Relaxed structures: KAlSiO4

In KAlSiO4, every Al atom was replaced by Sc or Ga. Each began in the structure of KAlSiO4, and the atoms and the lattice relaxed within its symmetry.

KAlSiO4 (P63), relaxed in SCAN (VASP):
{"group": "P6_3", "cell": {"a": 5.134, "c": 8.762}, "sites": [["Al", "2b", "1/3", "2/3", 0.0505], ["K", "2a", 0, 0, 0.2397], ["O", "2b", "1/3", "2/3", 0.2481], ["O", "6c", 0.0143, 0.3902, 0.49], ["Si", "2b", "1/3", "2/3", 0.4324]]}

KScSiO4 (P63), relaxed in PBEsol (VASP):
{"group": "P6_3", "cell": {"a": 5.393, "c": 9.33}, "sites": [["K", "2a", 0, 0, 0.2648], ["O", "2b", "1/3", "2/3", 0.2529], ["O", "6c", 0.0379, 0.3847, 0.483], ["Sc", "2b", "1/3", "2/3", 0.0452], ["Si", "2b", "1/3", "2/3", 0.4286]]}

KScSiO4 (P63), relaxed in SCAN (VASP):
{"group": "P6_3", "cell": {"a": 5.37, "c": 9.288}, "sites": [["K", "2a", 0, 0, 0.2593], ["O", "2b", "1/3", "2/3", 0.2544], ["O", "6c", 0.041, 0.3834, 0.4841], ["Sc", "2b", "1/3", "2/3", 0.0451], ["Si", "2b", "1/3", "2/3", 0.4295]]}

KGaSiO4 (P63), relaxed in SCAN (VASP):
{"group": "P6_3", "cell": {"a": 5.166, "c": 8.91}, "sites": [["Ga", "2b", "1/3", "2/3", 0.0471], ["K", "2a", 0, 0, 0.2396], ["O", "2b", "1/3", "2/3", 0.2513], ["O", "6c", 0.026, 0.378, 0.4902], ["Si", "2b", "1/3", "2/3", 0.4321]]}

KScSiO4 (P63), held on the lattice of KAlSiO4, relaxed in r2SCAN (VASP):
{"group": "P6_3", "cell": {"a": 5.151, "c": 8.779}, "sites": [["K", "2a", 0, 0, 0.2426], ["O", "2b", "1/3", "2/3", 0.2523], ["O", "6c", 0.0498, 0.3552, 0.4912], ["Sc", "2b", "1/3", "2/3", 0.0365], ["Si", "2b", "1/3", "2/3", 0.4355]]}

KScSiO4 (P63), held on the lattice of KAlSiO4, relaxed in PBEsol (VASP):
{"group": "P6_3", "cell": {"a": 5.158, "c": 8.807}, "sites": [["K", "2a", 0, 0, 0.243], ["O", "2b", "1/3", "2/3", 0.2517], ["O", "6c", 0.0472, 0.3543, 0.4911], ["Sc", "2b", "1/3", "2/3", 0.0372], ["Si", "2b", "1/3", "2/3", 0.4354]]}

KScSiO4 (P63), held on the lattice of KAlSiO4, relaxed in SCAN (VASP):
{"group": "P6_3", "cell": {"a": 5.134, "c": 8.762}, "sites": [["K", "2a", 0, 0, 0.2437], ["O", "2b", "1/3", "2/3", 0.2518], ["O", "6c", 0.0506, 0.3545, 0.4914], ["Sc", "2b", "1/3", "2/3", 0.036], ["Si", "2b", "1/3", "2/3", 0.4349]]}
